Relaxed structures: Hg3Zn2Se2Te3

One point defect at a time was put into Hg3Zn2Se2Te3: Zn vacancy (next to 2 Se and 2 Te); Hg-on-Zn antisite (next to 2 Se and 2 Te); Te vacancy (site 3 of 3). The perfect cell has 30 atoms. Its lattice was held, and the atoms relaxed.

Hg3Zn2Se2Te3 (Cm), relaxed in r2SCAN:
{"group": "Cm", "cell": {"a": 14.628, "b": 4.371, "c": 10.783, "beta": 119.9}, "sites": [["Hg", "2a", 0.1083, 0.5, 0.3912], ["Hg", "2a", 0.2088, 0, 0.8063], ["Hg", "2a", 0.303, 0.5, 0.2284], ["Se", "2a", 0.3163, 0.5, 0.4846], ["Se", "2a", 0.4056, 0, 0.8441], ["Te", "2a", 0.0897, 0.5, 0.6401], ["Te", "2a", 0.1897, 0, 0.0535], ["Te", "2a", 0.494, 0.5, 0.2213], ["Zn", "2a", 0.3978, 0, 0.6098], ["Zn", "2a", 0.4867, 0.5, 0.9707]]}

Hg3Zn2Se2Te3 (Cm), relaxed in PBEsol:
{"group": "Cm", "cell": {"a": 14.494, "b": 4.34, "c": 10.69, "beta": 119.83}, "sites": [["Hg", "2a", 0.1088, 0.5, 0.3921], ["Hg", "2a", 0.2088, 0, 0.8063], ["Hg", "2a", 0.3031, 0.5, 0.2274], ["Se", "2a", 0.3162, 0.5, 0.4836], ["Se", "2a", 0.4053, 0, 0.8444], ["Te", "2a", 0.0899, 0.5, 0.6404], ["Te", "2a", 0.1898, 0, 0.0536], ["Te", "2a", 0.4946, 0.5, 0.2223], ["Zn", "2a", 0.3973, 0, 0.6092], ["Zn", "2a", 0.4862, 0.5, 0.9707]]}

A neutral Zn vacancy (next to 2 Se and 2 Te) in Hg3Zn2Se2Te3 (Cm), 30-atom cell, relaxed in r2SCAN:
29
Lattice="7.3139 -6.5568 -0.0219 7.3139 6.5568 -0.0219 -5.3474 0 9.3642" pbc="T T T"
Zn 7.374 -2.124 0.329
Zn 7.374 2.124 0.329
Se 7.807 -4.262 1.392
Se 7.807 4.262 1.392
Se 7.947 0 1.482
Hg 3.095 -2.229 1.706
Hg 10.69 0 1.689
Hg 3.095 2.229 1.706
Te 4.082 0 3.239
Te 4.108 -4.345 3.341
Te 4.108 4.345 3.341
Zn 6.791 -4.275 3.602
Zn 6.791 4.275 3.602
Zn 6.751 0 3.682
Se -0.077 0 4.772
Se 7.232 -2.153 4.901
Se 7.232 2.153 4.901
Hg 2.501 0 5.566
Hg 2.518 -4.513 5.669
Hg 2.518 4.513 5.669
Hg -1.391 0 7.099
Te 3.179 -2.181 7.234
Te 3.179 2.181 7.234
Hg 5.987 -2.051 7.351
Hg 5.987 2.051 7.351
Te -4.178 0 7.458
Te -0.528 -2.147 8.822
Te -0.528 2.147 8.822
Te 7.094 0 8.869

A neutral Zn vacancy (next to 2 Se and 2 Te) in Hg3Zn2Se2Te3 (Cm), 30-atom cell, relaxed in PBEsol:
29
Lattice="7.2468 -6.5107 -0.0184 7.2468 6.5107 -0.0184 -5.294 0 9.2865" pbc="T T T"
Zn 7.313 -2.115 0.32
Zn 7.313 2.115 0.32
Se 7.732 -4.263 1.356
Se 7.732 4.263 1.356
Se 7.888 0 1.465
Hg 3.073 -2.22 1.707
Hg 10.6 0 1.674
Hg 3.073 2.22 1.707
Te 4.041 0 3.209
Te 4.065 -4.319 3.317
Te 4.065 4.319 3.317
Zn 6.729 -4.249 3.568
Zn 6.729 4.249 3.568
Zn 6.693 0 3.653
Se -0.102 0 4.747
Se 7.17 -2.141 4.865
Se 7.17 2.141 4.865
Hg 2.456 0 5.513
Hg 2.5 -4.474 5.638
Hg 2.5 4.474 5.638
Hg -1.394 0 7.077
Te 3.16 -2.157 7.169
Te 3.16 2.157 7.169
Hg 5.95 -2.03 7.297
Hg 5.95 2.03 7.297
Te -4.177 0 7.428
Te -0.522 -2.139 8.749
Te -0.522 2.139 8.749
Te 7.082 0 8.806

A neutral Hg-on-Zn antisite (next to 2 Se and 2 Te) in Hg3Zn2Se2Te3 (Cm), 30-atom cell, relaxed in r2SCAN:
30
Lattice="7.3139 -6.5568 -0.0219 7.3139 6.5568 -0.0219 -5.3474 0 9.3642" pbc="T T T"
Zn 7.351 -2.142 0.271
Hg 0.01 0 0.264
Zn 7.351 2.142 0.271
Se 7.914 -4.222 1.511
Se 7.846 0 1.463
Se 7.914 4.222 1.511
Hg 3.269 -2.205 1.781
Hg 3.269 2.205 1.781
Hg 10.509 0 1.853
Te 4.063 0 3.332
Te 4.112 -4.366 3.357
Te 4.112 4.366 3.357
Zn 6.689 0 3.64
Zn 6.746 -4.352 3.662
Zn 6.746 4.352 3.662
Se 7.22 -2.167 4.822
Se -0.012 0 4.782
Se 7.22 2.167 4.822
Hg 2.448 -4.37 5.64
Hg 2.448 4.37 5.64
Hg 2.524 0 5.69
Hg 6.01 -2.211 7.186
Te -3.99 0 7.162
Hg -1.168 0 7.171
Hg 6.01 2.211 7.186
Te 3.194 -2.209 7.266
Te 3.194 2.209 7.266
Te -0.511 -2.181 8.831
Te 6.611 0 8.809
Te -0.511 2.181 8.831

A neutral Hg-on-Zn antisite (next to 2 Se and 2 Te) in Hg3Zn2Se2Te3 (Cm), 30-atom cell, relaxed in PBEsol:
30
Lattice="7.2468 -6.5107 -0.0184 7.2468 6.5107 -0.0184 -5.294 0 9.2865" pbc="T T T"
Zn 7.289 -2.131 0.271
Hg 0.016 0 0.253
Zn 7.289 2.131 0.271
Se 7.848 -4.204 1.498
Se 7.779 0 1.452
Se 7.848 4.204 1.498
Hg 3.241 -2.187 1.773
Hg 10.412 0 1.838
Hg 3.241 2.187 1.773
Te 4.074 -4.337 3.328
Te 4.026 0 3.309
Te 4.074 4.337 3.328
Zn 6.687 -4.325 3.641
Zn 6.631 0 3.619
Zn 6.687 4.325 3.641
Se 7.153 -2.153 4.792
Se -0.015 0 4.756
Se 7.153 2.153 4.792
Hg 2.428 -4.337 5.589
Hg 2.498 0 5.645
Hg 2.428 4.337 5.589
Hg 5.957 -2.195 7.139
Te -3.953 0 7.092
Hg -1.16 0 7.127
Hg 5.957 2.195 7.139
Te 3.166 -2.195 7.202
Te 3.166 2.195 7.202
Te 6.554 0 8.74
Te -0.503 -2.167 8.76
Te -0.503 2.167 8.76

A neutral Te vacancy (site 3 of 3) in Hg3Zn2Se2Te3 (Cm), 30-atom cell, relaxed in r2SCAN:
29
Lattice="7.3139 -6.5568 -0.0219 7.3139 6.5568 -0.0219 -5.3474 0 9.3642" pbc="T T T"
Zn 7.33 -2.207 0.144
Zn 0.016 0.022 0.166
Zn 7.013 2.186 0.588
Se 7.904 -4.371 1.333
Se 7.825 0.007 1.397
Se 7.825 4.364 1.397
Hg 3.348 2.186 1.771
Hg 3.19 -2.143 1.919
Hg 10.504 -0.043 1.897
Te 4.113 -4.371 3.327
Te 4.028 0.033 3.457
Te 4.028 4.338 3.457
Zn 6.781 -4.371 3.577
Zn 6.667 -0.098 3.616
Zn 6.667 4.469 3.616
Se 7.247 2.186 4.731
Se 7.366 -2.226 4.751
Se 0.052 0.04 4.773
Hg 2.534 -4.371 5.658
Hg 2.64 0.819 6.076
Hg 2.64 3.553 6.076
Hg 5.935 -2.144 6.957
Hg -1.379 -0.041 6.979
Te 3.118 -1.932 7.114
Te 3.118 6.303 7.114
Hg 6.654 2.186 7.276
Te -0.591 2.186 8.678
Te 6.707 -0.092 8.838
Te -0.607 -2.093 8.86

A neutral Te vacancy (site 3 of 3) in Hg3Zn2Se2Te3 (Cm), 30-atom cell, relaxed in PBEsol:
29
Lattice="7.2468 -6.5107 -0.0184 7.2468 6.5107 -0.0184 -5.294 0 9.2865" pbc="T T T"
Zn 7.286 -2.191 0.143
Zn 0.039 0.021 0.162
Zn 6.957 2.17 0.568
Se 7.847 -4.34 1.332
Se 7.762 0.002 1.392
Se 7.762 4.338 1.392
Hg 3.313 2.17 1.774
Hg 3.165 -2.141 1.893
Hg 10.412 -0.029 1.874
Te 4.071 -4.34 3.313
Te 3.987 0.024 3.433
Te 3.987 4.316 3.433
Zn 6.714 -4.34 3.556
Zn 6.612 -0.087 3.598
Zn 6.612 4.427 3.598
Se 7.299 -2.21 4.729
Se 0.052 0.04 4.747
Se 7.182 2.17 4.704
Hg 2.506 -4.34 5.633
Hg 2.584 0.804 5.969
Hg 2.584 3.536 5.969
Hg 5.88 -2.133 6.93
Hg -1.367 -0.037 6.949
Te 3.088 -1.907 7.04
Te 3.088 6.248 7.04
Hg 6.61 2.17 7.24
Te -0.599 2.17 8.613
Te -0.584 -2.068 8.795
Te 6.663 -0.102 8.776
